Relaxed structures: YNi4SnAl2

In YNi4SnAl2, a fraction x of the Sn atoms was replaced by In. Every composition used one cell of 16 atoms with 2 of these sites, and the atoms and the lattice relaxed.

YNi4SnAl2 (C2/m), relaxed in PBEsol (our DFT code) (doubtful: the k-mesh, or the interpolation on it, may be too coarse):
{"group": "C2/m", "cell": {"a": 7.054, "b": 4.061, "c": 8.826, "beta": 105.59}, "sites": [["Al", "4i", 0.2484, 0, 0.7473], ["Ni", "4i", 0.0969, 0.5, 0.7934], ["Ni", "4i", 0.117, 0, 0.3495], ["Sn", "2d", 0, 0.5, 0.5], ["Y", "2a", 0, 0, 0]]}

YNi4SnAl2 (C2/m), relaxed in BEEF-vdW (VASP) (doubtful: the k-mesh, or the interpolation on it, may be too coarse):
{"group": "C2/m", "cell": {"a": 7.181, "b": 4.134, "c": 8.922, "beta": 105.74}, "sites": [["Al", "4i", 0.249, 0, 0.749], ["Ni", "4i", 0.0983, 0.5, 0.7972], ["Ni", "4i", 0.1164, 0, 0.3481], ["Sn", "2d", 0, 0.5, 0.5], ["Y", "2a", 0, 0, 0]]}

YNi4SnAl2 (C2/m), relaxed in r2SCAN (our DFT code) (doubtful: the k-mesh, or the interpolation on it, may be too coarse):
{"group": "C2/m", "cell": {"a": 7.057, "b": 4.062, "c": 9.0, "beta": 105.25}, "sites": [["Al", "4i", 0.2482, 0, 0.747], ["Ni", "4i", 0.095, 0.5, 0.7882], ["Ni", "4i", 0.116, 0, 0.3459], ["Sn", "2d", 0, 0.5, 0.5], ["Y", "2a", 0, 0, 0]]}

YNi4SnAl2 (C2/m), relaxed in HSE06 (our DFT code) (doubtful: the k-mesh, or the interpolation on it, may be too coarse):
{"group": "C2/m", "cell": {"a": 7.087, "b": 4.075, "c": 8.843, "beta": 105.68}, "sites": [["Al", "4i", 0.2464, 0, 0.7418], ["Ni", "4i", 0.0961, 0.5, 0.7915], ["Ni", "4i", 0.12, 0, 0.3579], ["Sn", "2d", 0, 0.5, 0.5], ["Y", "2a", 0, 0, 0]]}

Y2Ni8InSnAl4 (C2/m), relaxed in BEEF-vdW (VASP) (doubtful: the k-mesh, or the interpolation on it, may be too coarse):
{"group": "C2/m", "cell": {"a": 17.337, "b": 4.135, "c": 7.193, "beta": 97.78}, "sites": [["Al", "4i", 0.122, 0, 0.8754], ["Al", "4i", 0.1247, 0.5, 0.3748], ["In", "2b", 0, 0.5, 0], ["Ni", "4i", 0.0776, 0.5, 0.6911], ["Ni", "4i", 0.0792, 0, 0.1962], ["Ni", "4i", 0.1489, 0, 0.5512], ["Ni", "4i", 0.1496, 0.5, 0.05], ["Sn", "2c", 0, 0, 0.5], ["Y", "4i", 0.2496, 0.5, 0.7507]]}

Y2Ni8InSnAl4 (C2/m), relaxed in r2SCAN (our DFT code) (doubtful: the k-mesh, or the interpolation on it, may be too coarse):
{"group": "C2/m", "cell": {"a": 17.431, "b": 4.068, "c": 7.076, "beta": 97.58}, "sites": [["Al", "4i", 0.1206, 0, 0.8751], ["Al", "4i", 0.1232, 0.5, 0.3747], ["In", "2b", 0, 0.5, 0], ["Ni", "4i", 0.0783, 0.5, 0.6921], ["Ni", "4i", 0.08, 0, 0.1964], ["Ni", "4i", 0.1448, 0, 0.55], ["Ni", "4i", 0.1456, 0.5, 0.049], ["Sn", "2c", 0, 0, 0.5], ["Y", "4i", 0.2495, 0.5, 0.7503]]}

Y2Ni8InSnAl4 (C2/m), relaxed in HSE06 (our DFT code) (doubtful: the k-mesh, or the interpolation on it, may be too coarse):
{"group": "C2/m", "cell": {"a": 17.154, "b": 4.077, "c": 7.11, "beta": 97.69}, "sites": [["Al", "4i", 0.1191, 0, 0.8745], ["Al", "4i", 0.1211, 0.5, 0.3738], ["In", "2b", 0, 0.5, 0], ["Ni", "4i", 0.074, 0.5, 0.69], ["Ni", "4i", 0.0761, 0, 0.1954], ["Ni", "4i", 0.1462, 0, 0.5506], ["Ni", "4i", 0.1475, 0.5, 0.0495], ["Sn", "2c", 0, 0, 0.5], ["Y", "4i", 0.2495, 0.5, 0.7498]]}

YNi4InAl2 (C2/m), relaxed in PBEsol (our DFT code) (doubtful: the k-mesh, or the interpolation on it, may be too coarse):
{"group": "C2/m", "cell": {"a": 7.064, "b": 4.065, "c": 8.827, "beta": 105.55}, "sites": [["Al", "4i", 0.2467, 0, 0.7416], ["In", "2d", 0, 0.5, 0.5], ["Ni", "4i", 0.098, 0.5, 0.7957], ["Ni", "4i", 0.1141, 0, 0.3395], ["Y", "2a", 0, 0, 0]]}

YNi4InAl2 (C2/m), relaxed in BEEF-vdW (VASP) (doubtful: the k-mesh, or the interpolation on it, may be too coarse):
{"group": "C2/m", "cell": {"a": 7.189, "b": 4.138, "c": 8.952, "beta": 105.59}, "sites": [["Al", "4i", 0.2477, 0, 0.7446], ["In", "2d", 0, 0.5, 0.5], ["Ni", "4i", 0.0992, 0.5, 0.7989], ["Ni", "4i", 0.1134, 0, 0.3376], ["Y", "2a", 0, 0, 0]]}
